Magnetic moments of Ni4W3MoO16 (C2)

The starting structure is that of Cd4W3MoO16 (C2), with Cd replaced by Ni.

Method
VASP relaxed the atoms and the lattice in PBE+U, with PBE PAW potentials (O, Ni_pv, Mo_pv, W_sv), a 520 eV cutoff, Gaussian smearing of 0.05 eV, U = 6.2 eV on Ni d, U = 4.38 eV on Mo d, U = 6.2 eV on W d and 3×3×5 k-points along the computed cell's own vectors. r2SCAN was run once at that geometry, with no U, from the same starting spins. The spins are collinear and spin–orbit coupling is left out, so no moment has an orbital part. An atom's moment is the part within a sphere round it, so the atoms' moments needn't add up to the cell's. In a test, such moments on V to Ni lay typically 0.2 to 0.4 μB from measured ordered moments. In a test, a search of spin orders like the one below ended with antiparallel spins for three in four known antiferromagnets, and with parallel ones for seven in eight ferromagnets.

Computing times, on virtual CPUs of a shared server
Method | k-points | Work | Runs | Total CPU time
PBE+U (VASP) | 3×3×5 | 1 cell of 24 atoms, relaxed | 5 | 2 h
r2SCAN (VASP) | 3×3×5 | 1 cell of 24 atoms, fixed geometry | 1 | 36 min
A total includes any relaxation, mostly from another method's geometry, and further runs for band edges, spin states, other properties or references, whose cells and meshes can differ.

The PBE+U formation energy is against the pure elements, each relaxed by the same method but with no U on Ni, Mo or W. It includes the fitted corrections of Wang et al. (2021) that the Materials Project uses: −0.687 eV for each O, −2.541 eV for each Ni, −3.202 eV for each Mo and −4.438 eV for each W. In a test on known compounds, such values lay typically 0.05 eV per atom from measured enthalpies, and over 0.18 in one case of ten. It doesn't show whether the crystal is stable against other compounds.

Structure
The crystal is monoclinic (C2). Its 24-atom cell in fractional coordinates:
a, b, c = 7.385, 7.385, 5.013 Å; α, β, γ = 90.42°, 90.42°, 101.7°
O 0.8188 0.4415 0.1531
O 0.318 0.9408 0.1527
O 0.0592 0.682 0.8473
O 0.5585 0.1812 0.8469
O 0.186 0.559 0.3496
O 0.6818 0.0574 0.3482
O 0.9426 0.3182 0.6518
O 0.441 0.814 0.6504
O 0.0552 0.1645 0.1791
O 0.5533 0.6634 0.1832
O 0.3366 0.4467 0.8168
O 0.8355 0.9448 0.8209
O 0.9452 0.8353 0.3208
O 0.445 0.3348 0.3184
O 0.6652 0.555 0.6816
O 0.1647 0.0548 0.6792
Ni 0.919 0.5766 0.5014
Ni 0.4234 0.081 0.4986
Ni 0.0773 0.4228 0.9987
Ni 0.5772 0.9227 0.0013
Mo 0.411 0.589 0.5
W 0.5859 0.4141 0
W 0.0864 0.9136 0
W 0.9138 0.0862 0.5

Spin moments in μB, in the same order of atoms:
PBE+U: 0.04 −0.03 0.03 −0.04 0.02 −0.03 0.03 −0.02 0.02 −0.02 0.02 −0.02 0.02 −0.02 0.02 −0.02 1.80 −1.80 1.80 −1.80 0.00 0.00 0.00 0.00
r2SCAN: 0.06 −0.06 0.06 −0.06 0.04 −0.06 0.06 −0.04 0.03 −0.03 0.03 −0.03 0.03 −0.03 0.03 −0.03 1.68 −1.68 1.68 −1.68 0.00 0.00 0.00 0.00

Results
Net spin moment of the 24-atom cell: PBE+U gives 0.00 μB, r2SCAN gives 0.00 μB
Formation energy: PBE+U gives −1.894 eV/atom
Volume: PBE+U gives 11.15 Å³ per atom

In PBE+U the state given has antiparallel spins that cancel, and a gap at the computed k-points. Its spins started with sizes of 3 μB on Ni. The crystal was first relaxed from a start with parallel spins, and two other patterns of signs were then tried at that geometry. The lower lay 2 meV per atom of Ni below the first state, so it was relaxed in its turn and is the one given. The first had parallel spins, with a net moment of 8.00 μB for this cell. So small a difference leaves the true order open. The relaxation kept the symmetry of the atoms and their starting spins. Any distortions of under 0.02 Å were then averaged out.